Relaxed structures from a DFT study of Si on Ga's site in GaP (F-43m)

They can include metastable forms, forms that only their symmetry keeps from distorting, and reference structures, such as a clean host or a free molecule. Many lattices were held, and may come from another functional.

A supercell with the defect (31 Ga, 32 P and 1 Si atoms, charge +1), relaxed in r2SCAN:
64
Lattice="0 10.9335 0 -10.9335 0 0 0 0 10.9335" pbc="T T T"
Ga -5.467 -0.001 0.001
Si -0.001 -0.001 0.001
Ga -2.733 2.732 0.027
Ga -5.467 5.466 0.001
Ga -0.001 5.466 0.001
Ga -8.202 8.2 0.028
P -9.612 1.321 1.32
P -1.32 9.614 1.32
P -4.107 1.368 1.367
P -6.843 4.09 1.365
P -1.367 4.108 1.367
P -9.565 6.827 1.367
P -4.089 6.844 1.365
P -6.825 9.566 1.367
Ga -2.733 0.026 2.733
Ga -5.471 2.736 2.738
Ga -0.027 2.732 2.733
Ga -8.197 5.463 2.738
Ga -2.738 5.47 2.738
Ga -10.907 8.2 2.733
Ga -5.464 8.196 2.738
Ga -8.202 10.906 2.733
P -6.843 1.366 4.089
P -1.367 1.368 4.107
P -9.567 4.09 4.089
P -4.1 4.102 4.1
P -6.832 6.833 4.1
P -1.365 6.844 4.089
P -9.565 9.566 4.107
P -4.089 9.569 4.089
Ga -5.467 -0.001 5.467
Ga -0.001 -0.001 5.467
Ga -8.197 2.736 5.464
Ga -2.738 2.736 5.471
Ga -5.467 5.466 5.467
Ga -0.001 5.466 5.467
Ga -8.197 8.196 5.471
Ga -2.738 8.196 5.464
P -9.565 1.368 6.825
P -4.089 1.366 6.843
P -6.832 4.102 6.832
P -1.365 4.09 6.843
P -9.567 6.844 6.843
P -4.1 6.833 6.832
P -6.843 9.569 6.843
P -1.367 9.566 6.825
Ga -8.202 0.026 8.202
Ga -10.907 2.732 8.202
Ga -5.464 2.736 8.197
Ga -8.197 5.47 8.197
Ga -2.738 5.463 8.197
Ga -5.471 8.196 8.197
Ga -0.028 8.2 8.202
Ga -2.733 10.906 8.202
P -1.32 1.321 9.612
P -6.825 1.368 9.565
P -9.565 4.108 9.565
P -4.089 4.09 9.567
P -6.843 6.844 9.567
P -1.367 6.827 9.565
P -9.612 9.614 9.612
P -4.107 9.566 9.565
Ga -8.202 2.732 10.907
Ga -2.733 8.2 10.907

A supercell with the defect (107 Ga, 108 P and 1 Si atoms, charge +1), relaxed in r2SCAN:
216
Lattice="0 16.4002 0 -16.4002 0 0 0 0 16.4002" pbc="T T T"
Ga -10.923 0 0
Ga -5.478 0 0
Si 0 0 0
Ga -8.2 2.735 0
Ga -2.732 2.731 0.029
Ga -5.46 5.46 0.002
Ga 0 5.478 0
Ga -13.665 8.2 0
Ga -8.2 8.2 0
Ga -2.735 8.2 0
Ga -10.94 10.94 0.002
Ga 0 10.922 0
Ga -13.669 13.669 0.029
Ga -8.2 13.665 0
P -15.081 1.319 1.318
P -1.318 15.082 1.318
P -9.565 1.367 1.367
P -4.11 1.367 1.368
P -12.316 4.084 1.366
P -6.834 4.1 1.366
P -1.367 4.11 1.367
P -15.033 6.835 1.367
P -9.571 6.829 1.365
P -4.1 6.834 1.366
P -12.3 9.566 1.366
P -6.829 9.571 1.365
P -1.368 9.565 1.367
P -15.033 12.29 1.368
P -9.566 12.3 1.366
P -4.085 12.315 1.366
P -12.29 15.033 1.367
P -6.836 15.033 1.367
Ga -8.2 0 2.735
Ga -2.732 0.028 2.732
Ga -10.934 2.731 2.731
Ga -5.474 2.74 2.74
Ga -0.029 2.731 2.732
Ga -13.669 5.466 2.731
Ga -8.202 5.468 2.733
Ga -2.74 5.474 2.74
Ga -10.933 8.198 2.733
Ga -5.468 8.201 2.734
Ga 0 8.2 2.735
Ga -13.66 10.926 2.74
Ga -8.199 10.932 2.734
Ga -2.732 10.933 2.732
Ga -16.372 13.668 2.732
Ga -10.926 13.66 2.74
Ga -5.467 13.669 2.732
Ga -13.669 16.371 2.732
P -12.316 1.366 4.084
P -6.834 1.366 4.1
P -1.368 1.367 4.11
P -15.035 4.084 4.084
P -9.57 4.098 4.098
P -4.102 4.102 4.102
P -12.302 6.831 4.098
P -6.834 6.834 4.099
P -1.366 6.834 4.1
P -15.034 9.566 4.1
P -9.566 9.566 4.099
P -4.099 9.569 4.099
P -12.299 12.298 4.102
P -6.831 12.302 4.099
P -1.366 12.315 4.085
P -15.033 15.032 4.11
P -9.566 15.034 4.1
P -4.085 15.034 4.085
Ga -5.46 0.002 5.46
Ga 0 0 5.478
Ga -13.669 2.731 5.466
Ga -8.202 2.733 5.468
Ga -2.74 2.74 5.474
Ga -10.934 5.467 5.466
Ga -5.469 5.469 5.469
Ga -0.002 5.46 5.46
Ga -13.667 8.198 5.468
Ga -8.2 8.2 5.467
Ga -2.734 8.201 5.468
Ga -16.398 10.94 5.46
Ga -10.931 10.931 5.469
Ga -5.467 10.933 5.467
Ga -13.66 13.66 5.474
Ga -8.199 13.667 5.468
Ga -2.732 13.669 5.467
Ga -10.94 16.398 5.46
P -15.033 1.367 6.835
P -9.571 1.365 6.829
P -4.1 1.366 6.834
P -12.302 4.098 6.83
P -6.834 4.099 6.834
P -1.366 4.1 6.834
P -15.035 6.829 6.829
P -9.567 6.833 6.833
P -4.099 6.834 6.834
P -12.301 9.566 6.834
P -6.833 9.567 6.833
P -1.365 9.571 6.829
P -15.034 12.3 6.834
P -9.566 12.301 6.834
P -4.099 12.302 6.831
P -12.3 15.034 6.834
P -6.829 15.035 6.829
P -1.368 15.033 6.835
Ga -13.665 0 8.2
Ga -8.2 0 8.2
Ga -2.735 0 8.2
Ga -10.932 2.734 8.198
Ga -5.468 2.733 8.202
Ga 0 2.735 8.2
Ga -13.666 5.468 8.198
Ga -8.2 5.467 8.2
Ga -2.733 5.468 8.202
Ga -10.933 8.2 8.2
Ga -5.467 8.2 8.2
Ga 0 8.2 8.2
Ga -13.667 10.933 8.202
Ga -8.2 10.933 8.2
Ga -2.734 10.932 8.199
Ga -10.933 13.667 8.202
Ga -5.468 13.667 8.199
Ga 0 13.665 8.2
P -12.3 1.366 9.566
P -6.829 1.365 9.571
P -1.367 1.367 9.565
P -15.034 4.101 9.566
P -9.566 4.099 9.566
P -4.098 4.098 9.57
P -12.301 6.834 9.566
P -6.833 6.833 9.567
P -1.365 6.829 9.571
P -15.035 9.571 9.571
P -9.567 9.567 9.567
P -4.099 9.566 9.566
P -12.302 12.302 9.57
P -6.834 12.301 9.566
P -1.366 12.3 9.566
P -15.033 15.033 9.565
P -9.571 15.035 9.571
P -4.1 15.034 9.566
Ga -10.94 0.003 10.94
Ga 0 0 10.923
Ga -13.66 2.74 10.925
Ga -8.198 2.734 10.932
Ga -2.731 2.731 10.934
Ga -16.397 5.46 10.94
Ga -10.93 5.47 10.93
Ga -5.466 5.467 10.934
Ga -13.666 8.202 10.932
Ga -8.2 8.2 10.933
Ga -2.733 8.198 10.933
Ga -10.934 10.934 10.934
Ga -5.469 10.931 10.931
Ga -0.002 10.94 10.94
Ga -13.669 13.669 10.934
Ga -8.202 13.667 10.933
Ga -2.74 13.66 10.926
Ga -5.46 16.398 10.94
P -15.032 1.368 12.29
P -9.566 1.366 12.3
P -4.084 1.366 12.316
P -12.298 4.102 12.298
P -6.83 4.098 12.302
P -1.366 4.084 12.316
P -15.034 6.834 12.3
P -9.566 6.834 12.301
P -4.098 6.831 12.302
P -12.302 9.57 12.302
P -6.834 9.566 12.301
P -1.366 9.566 12.3
P -15.035 12.316 12.316
P -9.57 12.302 12.302
P -4.102 12.298 12.299
P -12.316 15.035 12.316
P -6.834 15.034 12.3
P -1.367 15.033 12.29
Ga -13.668 0.029 13.668
Ga -8.2 0 13.665
Ga -16.371 2.732 13.668
Ga -10.925 2.74 13.66
Ga -5.466 2.731 13.669
Ga -13.66 5.475 13.66
Ga -8.198 5.468 13.666
Ga -2.731 5.466 13.669
Ga -10.932 8.202 13.666
Ga -5.468 8.198 13.667
Ga 0 8.2 13.665
Ga -13.669 10.934 13.669
Ga -8.202 10.933 13.667
Ga -2.74 10.926 13.66
Ga -10.934 13.669 13.669
Ga -5.474 13.66 13.66
Ga -0.029 13.669 13.669
Ga -2.732 16.371 13.669
P -12.29 1.368 15.032
P -6.835 1.367 15.033
P -15.032 4.11 15.032
P -9.566 4.101 15.034
P -4.084 4.084 15.035
P -12.3 6.834 15.034
P -6.829 6.829 15.035
P -1.367 6.835 15.033
P -15.033 9.565 15.033
P -9.571 9.571 15.035
P -4.1 9.566 15.034
P -12.316 12.316 15.035
P -6.834 12.3 15.034
P -1.368 12.29 15.033
P -9.565 15.033 15.033
P -4.11 15.032 15.033
P -1.318 1.319 15.081
P -15.081 15.082 15.081
Ga -13.668 2.732 16.371
Ga -10.94 5.46 16.397
Ga -5.46 10.94 16.398
Ga -2.732 13.668 16.372

A supercell with the defect (31 Ga, 32 P and 1 Si atoms, charge +1), relaxed in HSE06 with r2SCAN's correction to the forces for the k-mesh:
64
Lattice="0 10.9251 0 -10.9251 0 0 0 0 10.9251" pbc="T T T"
Ga -5.463 0 0
Si 0 0 0
Ga -2.73 2.729 0.027
Ga -5.463 5.462 0.001
Ga 0 5.462 0
Ga -8.196 8.195 0.027
P -9.605 1.32 1.319
P -1.319 9.606 1.319
P -4.104 1.367 1.366
P -6.838 4.087 1.364
P -1.366 4.105 1.366
P -9.558 6.821 1.366
P -4.086 6.839 1.364
P -6.82 9.559 1.366
Ga -2.73 0.026 2.73
Ga -5.467 2.734 2.735
Ga -0.027 2.73 2.73
Ga -8.191 5.458 2.735
Ga -2.735 5.466 2.735
Ga -10.899 8.195 2.73
Ga -5.459 8.19 2.735
Ga -8.196 10.898 2.73
P -6.838 1.365 4.086
P -1.366 1.367 4.104
P -9.56 4.087 4.086
P -4.097 4.098 4.097
P -6.827 6.828 4.097
P -1.364 6.839 4.086
P -9.558 9.559 4.104
P -4.086 9.561 4.086
Ga -5.463 -0.001 5.463
Ga 0 0 5.463
Ga -8.191 2.734 5.46
Ga -2.735 2.734 5.467
Ga -5.463 5.462 5.463
Ga -0.001 5.462 5.463
Ga -8.191 8.19 5.467
Ga -2.735 8.19 5.459
P -9.558 1.367 6.821
P -4.086 1.365 6.838
P -6.827 4.098 6.827
P -1.364 4.087 6.838
P -9.56 6.839 6.838
P -4.097 6.828 6.827
P -6.838 9.561 6.838
P -1.366 9.559 6.821
Ga -8.196 0.026 8.196
Ga -10.899 2.729 8.196
Ga -5.46 2.734 8.191
Ga -8.191 5.465 8.191
Ga -2.735 5.458 8.191
Ga -5.467 8.19 8.191
Ga -0.027 8.195 8.196
Ga -2.73 10.898 8.196
P -1.319 1.32 9.605
P -6.821 1.367 9.558
P -9.558 4.104 9.558
P -4.086 4.087 9.56
P -6.838 6.839 9.56
P -1.366 6.821 9.558
P -9.605 9.606 9.605
P -4.104 9.559 9.558
Ga -8.196 2.729 10.899
Ga -2.73 8.195 10.899

A supercell with the defect (31 Ga, 32 P and 1 Si atoms, charge +1), relaxed in PBEsol with r2SCAN's correction to the forces for the k-mesh:
64
Lattice="0 10.9486 0 -10.9486 0 0 0 0 10.9486" pbc="T T T"
Ga -5.475 0 0.001
Si -0.001 -0.001 0.001
Ga -2.735 2.734 0.027
Ga -5.475 5.474 0.001
Ga -0.001 5.474 0.001
Ga -8.215 8.214 0.027
P -9.626 1.323 1.321
P -1.321 9.628 1.321
P -4.113 1.37 1.369
P -6.853 4.096 1.367
P -1.369 4.115 1.369
P -9.579 6.835 1.369
P -4.095 6.854 1.366
P -6.834 9.58 1.369
Ga -2.735 0.026 2.735
Ga -5.479 2.74 2.742
Ga -0.027 2.734 2.735
Ga -8.209 5.47 2.742
Ga -2.742 5.477 2.742
Ga -10.923 8.213 2.735
Ga -5.472 8.207 2.742
Ga -8.215 10.921 2.735
P -6.853 1.368 4.094
P -1.369 1.37 4.113
P -9.581 4.096 4.094
P -4.106 4.107 4.106
P -6.841 6.842 4.106
P -1.366 6.854 4.095
P -9.579 9.58 4.113
P -4.095 9.582 4.095
Ga -5.475 -0.001 5.475
Ga -0.001 -0.001 5.475
Ga -8.208 2.74 5.471
Ga -2.742 2.74 5.479
Ga -5.475 5.474 5.475
Ga -0.001 5.473 5.475
Ga -8.209 8.207 5.479
Ga -2.742 8.207 5.472
P -9.578 1.37 6.834
P -6.841 4.108 6.841
P -4.106 6.842 6.841
P -1.369 9.58 6.834
P -4.094 1.368 6.853
P -1.367 4.096 6.853
P -9.581 6.854 6.853
P -6.853 9.582 6.853
Ga -8.215 0.026 8.215
Ga -10.923 2.734 8.215
Ga -5.471 2.741 8.208
Ga -8.208 5.478 8.208
Ga -2.742 5.47 8.209
Ga -5.479 8.207 8.209
Ga -0.027 8.214 8.215
Ga -2.735 10.921 8.215
P -1.321 1.323 9.626
P -6.834 1.37 9.578
P -9.578 4.115 9.578
P -4.094 4.096 9.581
P -1.369 6.835 9.579
P -6.853 6.854 9.581
P -9.626 9.628 9.626
P -4.113 9.58 9.579
Ga -8.215 2.734 10.923
Ga -2.735 8.213 10.923
